Relaxed structures: ZrTiAs2

Films of ZrTiAs2 with (11-20) faces were cut to different thicknesses. Each has the bulk's composition, and bare surfaces. The in-plane lattice was held at the bulk's, and all atoms relaxed.

ZrTiAs2 (P63mc), relaxed in PBEsol:
{"group": "P6_3mc", "cell": {"a": 3.696, "c": 12.381}, "sites": [["As", "2a", 0, 0, 0.3729], ["As", "2b", "1/3", "2/3", 0.6401], ["Ti", "2b", "1/3", "2/3", 0.2664], ["Zr", "2b", "1/3", "2/3", 0.9997]]}

The (11-20) surface of ZrTiAs2 (P63mc), 3.7 Å film, relaxed in r2SCAN:
16
Lattice="12.4577 0 0 0 6.4799 0 0 0 14.8479" pbc="T T F"
As 4.495 0.269 6.208
As 7.781 2.972 6.207
As 1.552 3.508 6.207
As 10.724 6.211 6.208
Zr 12.367 1.619 7.093
Zr 6.139 4.861 7.093
Ti 9.252 1.356 7.423
Ti 3.023 1.884 7.425
Ti 9.252 4.596 7.425
Ti 3.023 5.124 7.423
Zr 6.139 1.621 7.755
Zr 12.367 4.859 7.755
As 1.552 0.268 8.641
As 10.724 2.971 8.64
As 4.495 3.509 8.64
As 7.781 6.212 8.641

The (11-20) surface of ZrTiAs2 (P63mc), 3.7 Å film, relaxed in PBEsol:
16
Lattice="12.3811 0 0 0 6.4007 0 0 0 14.8479" pbc="T T F"
As 4.478 0.325 6.217
As 7.723 2.877 6.215
As 1.532 3.524 6.215
As 10.669 6.075 6.217
Zr 12.291 1.599 7.031
Zr 6.101 4.802 7.031
Ti 9.195 1.276 7.423
Ti 3.005 1.924 7.425
Ti 9.195 4.477 7.425
Ti 3.005 5.124 7.423
Zr 6.101 1.601 7.816
Zr 12.291 4.799 7.816
As 1.532 0.324 8.633
As 10.669 2.875 8.631
As 4.478 3.526 8.631
As 7.723 6.077 8.633

The (11-20) surface of ZrTiAs2 (P63mc), 5.5 Å film, relaxed in r2SCAN:
24
Lattice="12.4577 0 0 0 6.4799 0 0 0 16.6958" pbc="T T F"
As 7.789 3.14 6.304
As 1.56 3.34 6.304
As 4.487 0.786 6.42
As 10.715 5.694 6.42
Zr 12.442 1.257 6.64
Zr 6.214 5.223 6.64
Ti 9.188 1.164 6.902
Ti 2.96 5.315 6.902
As 1.492 0.125 8.348
Zr 6.16 1.949 8.348
Ti 2.963 2.089 8.348
As 10.803 2.377 8.348
As 4.574 4.102 8.348
Ti 9.192 4.391 8.348
Zr 12.388 4.53 8.348
As 7.721 6.355 8.348
Ti 9.188 1.164 9.794
Ti 2.96 5.315 9.794
Zr 12.442 1.257 10.056
Zr 6.214 5.223 10.056
As 4.487 0.786 10.275
As 10.715 5.694 10.275
As 7.789 3.14 10.391
As 1.56 3.34 10.391

The (11-20) surface of ZrTiAs2 (P63mc), 5.5 Å film, relaxed in PBEsol:
24
Lattice="12.3811 0 0 0 6.4007 0 0 0 16.6958" pbc="T T F"
As 7.749 3.119 6.292
As 1.558 3.282 6.292
As 4.455 0.817 6.487
As 10.646 5.584 6.487
Zr 12.366 1.21 6.646
Zr 6.176 5.19 6.646
Ti 9.118 1.137 6.878
Ti 2.928 5.264 6.878
As 1.488 0.113 8.348
Zr 6.161 1.979 8.348
Ti 2.932 2.088 8.348
As 10.725 2.306 8.348
As 4.534 4.094 8.348
Ti 9.122 4.313 8.348
Zr 12.351 4.422 8.348
As 7.679 6.287 8.348
Ti 9.118 1.137 9.817
Ti 2.928 5.264 9.817
Zr 12.366 1.21 10.05
Zr 6.176 5.19 10.05
As 4.455 0.817 10.209
As 10.646 5.584 10.209
As 7.749 3.119 10.404
As 1.558 3.282 10.404

The (11-20) surface of ZrTiAs2 (P63mc), 7.4 Å film, relaxed in r2SCAN:
32
Lattice="12.4577 0 0 0 6.4799 0 0 0 18.5437" pbc="T T F"
As 7.786 3.17 6.208
As 1.557 3.31 6.208
As 4.478 0.74 6.402
As 10.706 5.74 6.402
Zr 0.031 1.215 6.783
Zr 6.26 5.265 6.783
Ti 9.154 1.183 6.926
Ti 2.925 5.297 6.926
Zr 6.162 2.043 8.146
Ti 2.956 2.111 8.094
Ti 9.185 4.369 8.094
Zr 12.391 4.436 8.146
As 10.748 2.279 8.432
As 4.519 4.201 8.432
As 1.563 0.045 8.524
As 7.792 6.435 8.524
As 7.792 3.195 10.019
As 1.563 3.285 10.019
As 4.519 0.961 10.112
As 10.748 5.519 10.112
Ti 9.185 1.129 10.449
Zr 12.391 1.197 10.398
Zr 6.162 5.283 10.398
Ti 2.956 5.351 10.449
Ti 2.925 2.057 11.618
Ti 9.154 4.423 11.618
Zr 6.26 2.025 11.761
Zr 0.031 4.455 11.761
As 10.706 2.5 12.142
As 4.478 3.98 12.142
As 1.557 0.07 12.336
As 7.786 6.41 12.336

The (11-20) surface of ZrTiAs2 (P63mc), 7.4 Å film, relaxed in PBEsol:
32
Lattice="12.3811 0 0 0 6.4007 0 0 0 18.5437" pbc="T T F"
As 7.739 3.143 6.216
As 1.548 3.258 6.216
As 4.447 0.758 6.467
As 10.638 5.643 6.467
Zr 0.03 1.18 6.813
Zr 6.221 5.22 6.813
Ti 9.09 1.164 6.931
Ti 2.899 5.236 6.931
Ti 2.928 2.107 8.121
Ti 9.118 4.293 8.121
Zr 6.145 2.046 8.17
Zr 12.336 4.354 8.17
As 1.562 0.039 8.539
As 10.673 2.232 8.463
As 4.482 4.169 8.463
As 7.752 6.362 8.539
As 1.562 3.239 10.005
As 7.752 3.161 10.005
As 4.482 0.969 10.081
As 10.673 5.432 10.081
Ti 9.118 1.093 10.423
Zr 12.336 1.154 10.374
Zr 6.145 5.247 10.374
Ti 2.928 5.308 10.423
Ti 2.899 2.036 11.613
Ti 9.09 4.365 11.613
Zr 6.221 2.02 11.731
Zr 0.03 4.381 11.731
As 10.638 2.443 12.076
As 4.447 3.958 12.076
As 1.548 0.058 12.328
As 7.739 6.343 12.328

The (11-20) surface of ZrTiAs2 (P63mc), 9.2 Å film, relaxed in r2SCAN:
40
Lattice="12.4577 0 0 0 6.4799 0 0 0 20.3916" pbc="T T F"
As 7.782 3.162 6.235
As 1.553 3.318 6.235
As 4.507 0.807 6.398
As 10.736 5.673 6.398
Zr 12.426 1.242 6.713
Zr 6.197 5.238 6.713
Ti 9.218 1.181 6.831
Ti 2.989 5.299 6.831
Ti 2.957 2.075 8.121
Ti 9.186 4.404 8.121
Zr 6.178 2.061 8.243
Zr 12.407 4.419 8.243
As 1.545 0.031 8.352
As 10.721 2.291 8.421
As 4.492 4.189 8.421
As 7.774 6.449 8.352
Ti 9.133 1.039 10.196
As 4.472 1.066 10.196
Zr 12.446 1.126 10.196
As 1.618 3.25 10.196
As 7.847 3.23 10.196
Ti 2.904 5.441 10.196
Zr 6.217 5.354 10.196
As 10.701 5.414 10.196
As 1.545 0.031 12.04
As 10.721 2.291 11.971
As 4.492 4.189 11.971
As 7.774 6.449 12.04
Zr 6.178 2.061 12.149
Zr 12.407 4.419 12.149
Ti 2.957 2.075 12.271
Ti 9.186 4.404 12.271
Ti 9.218 1.181 13.561
Ti 2.989 5.299 13.561
Zr 12.426 1.242 13.679
Zr 6.197 5.238 13.679
As 4.507 0.807 13.994
As 10.736 5.673 13.994
As 7.782 3.162 14.156
As 1.553 3.318 14.156

The (11-20) surface of ZrTiAs2 (P63mc), 9.2 Å film, relaxed in PBEsol:
40
Lattice="12.3811 0 0 0 6.4007 0 0 0 20.3916" pbc="T T F"
As 7.731 3.125 6.256
As 1.54 3.276 6.256
As 4.482 0.829 6.48
As 10.672 5.572 6.48
Zr 12.341 1.216 6.746
Zr 6.15 5.185 6.746
Ti 9.156 1.158 6.847
Ti 2.966 5.243 6.847
Ti 2.922 2.069 8.145
Ti 9.113 4.331 8.145
Zr 6.168 2.067 8.296
Zr 12.359 4.334 8.296
As 1.536 0.031 8.369
As 7.726 6.37 8.369
As 10.644 2.25 8.457
As 4.453 4.151 8.457
Ti 9.068 1.007 10.196
As 4.437 1.079 10.196
Zr 12.379 1.109 10.196
As 1.643 3.198 10.196
As 7.833 3.203 10.196
Zr 6.188 5.292 10.196
As 10.627 5.322 10.196
Ti 2.877 5.394 10.196
As 10.644 2.25 11.935
As 4.453 4.151 11.935
As 1.536 0.031 12.022
As 7.726 6.37 12.022
Zr 6.168 2.067 12.096
Zr 12.359 4.334 12.096
Ti 2.922 2.069 12.246
Ti 9.113 4.331 12.246
Ti 9.156 1.158 13.545
Ti 2.966 5.243 13.545
Zr 12.341 1.216 13.646
Zr 6.15 5.185 13.646
As 4.482 0.829 13.912
As 10.672 5.572 13.912
As 7.731 3.125 14.136
As 1.54 3.276 14.136
